Computed properties of AgThCuS3 (Cmcm)

This crystal was built from KThCuS3 (Cmcm) by replacing K by Ag.

We optimised the atoms and lattice with plane-wave r2SCAN in our DFT code, keeping the symmetry. We then ran the hybrid HSE06 (VASP) on the result. For comparison we relaxed it with PBEsol (our DFT code) and the machine-learned potential SevenNet-0.

Computing times, on virtual CPUs of a shared Intel Xeon (Granite Rapids) server
Method | k-points | One run
r2SCAN (our DFT code) | 6×6×2 | 2.3 min on 2 CPUs
r2SCAN (VASP) | 6×6×2 | not given
PBEsol (our DFT code) | 6×6×2 | 2.4 min on 1 CPU
r2SCAN+D4+SOC (our DFT code) | 6×6×2 | 14 min on 2 CPUs
HSE06 (VASP) | 4×4×1 | not given
SevenNet-0 | n/a | under 1 s on 1 CPU
One run is the wall time to compute the 12-atom cell from scratch, at fixed geometry with those k-points, plus any analysis of its bands, orbitals and charges, which differs between methods.

A machine-learned potential finds that this structure, once disturbed, distorts and gains at least 58 meV per atom. Spin-orbit coupling is left out of the properties listed below, though the crystal holds Th. The formation energy's elemental references include the S8 molecule.

Orthorhombic, Cmcm (No. 63), with a = 4.009 Å, b = 11.964 Å, c = 10.645 Å
S 8f (0, 0.6431, 0.0794), 4c (0, 0.0859, 3/4)
Ag 4c (0, 0.2295, 1/4)
Cu 4c (0, 0.5253, 1/4)
Th 4a (0, 0, 0)

Th has 6 S at 2.77 to 2.85 Å.

At 0 K, r2SCAN finds no imaginary vibration at the zone centre, though PBEsol finds it unstable against strain.

Property | Method and value
Band gap (eV) | r2SCAN gives 2.05, HSE06 gives 2.61, PBEsol gives 1.59
Formation energy (eV/atom) | r2SCAN gives −1.190, PBEsol gives −1.009, SevenNet-0 gives −0.995
Volume per atom (Å³) | r2SCAN gives 21.27, PBEsol gives 20.23, SevenNet-0 gives 21.59
Mean static permittivity | PBEsol gives 20.1
Harmonic-mean electron mass (m_e) | PBEsol gives 1.025
Harmonic-mean hole mass (m_e) | r2SCAN gives 0.95
Long-wavelength refractive index | PBEsol gives 3.01
Highest TO phonon at Γ (cm⁻¹) | r2SCAN gives 302, PBEsol gives 299, SevenNet-0 gives 299

In r2SCAN the gap is nearly direct; the valence edge is mainly S p and Cu d.